Tetragonal V8MoW3Ni4 from first principles

This crystal was built from V2MoNi (P4/mmm) by replacing 75% of the Mo by W in an ordered pattern.

Structure relaxed by r2SCAN in a DFT program. Relaxed separately: the hybrid HSE06, the machine-learned potential PET-OMat-S and the hybrid HSE12.

Computing times, on virtual CPUs of a shared AMD EPYC server
Method | k-points | One run
r2SCAN | 6×6×6 | 79 s on 1 CPU
r2SCAN+rVV10 | 6×6×6 | 53 s on 1 CPU
HSE06 | 6×6×6 | 80 s on 12 CPUs
HSE12 | 6×6×6 | 97 s on 12 CPUs
PET-OMat-S | n/a | under 1 s on 1 CPU
One run is the wall time to compute the 16-atom cell from scratch, at fixed geometry with those k-points, plus any analysis of its bands, orbitals and charges, which differs between methods.

A machine-learned potential finds that this structure, once disturbed, distorts and gains at least 12 meV per atom. The properties listed below are for a state with no moment on Ni. HSE06 tends to make a metal's bands too wide and its moments too large, so a GGA is often nearer to measurement. HSE12 tends to make a metal's bands too wide and its moments too large, so a GGA is often nearer to measurement. HSE12 is a refit of the screened hybrid HSE06, with more exact exchange. The density of states is a broadened average over interpolated bands, and can be 20% or more from the value at the Fermi level itself.

The crystal is tetragonal (I4/mmm). Its primitive cell in extended XYZ format, in Å:
16
Lattice="0 0 6.2035 4.1255 4.1255 3.1018 -4.1255 4.1255 -3.1018" pbc="T T T"
V 0 2.067 1.547
V 0 6.184 1.547
V 0 2.067 4.656
V 0 6.184 4.656
V -2.059 4.125 -1.547
V 2.059 4.125 7.751
V -2.059 4.125 1.547
V 2.059 4.125 4.656
Ni -2.057 6.182 3.102
Ni -2.057 2.069 3.102
Ni 2.057 2.069 3.102
Ni 2.057 6.182 3.102
W 0 0 0
W 0 0 3.102
W 0 4.125 3.102
Mo 0 4.125 0

Property | r2SCAN | HSE06 | PET-OMat-S | HSE12
Formation energy (eV/atom) | −0.034 | 0.024 | −0.043 | n/a
Volume per atom (Å³) | 13.20 | 13.08 | 13.46 | 13.09
Density of states within 0.4 eV of E_F (states/eV per atom) | 1.15 | 0.86 | n/a | 0.69

It has no band gap in r2SCAN, and the states at the Fermi level are mainly V d and Ni d. It has none in HSE06 or HSE12 either.

At 0 K, PBEsol in a DFT program finds it unstable, with imaginary vibration at the zone centre (down to 157i cm⁻¹).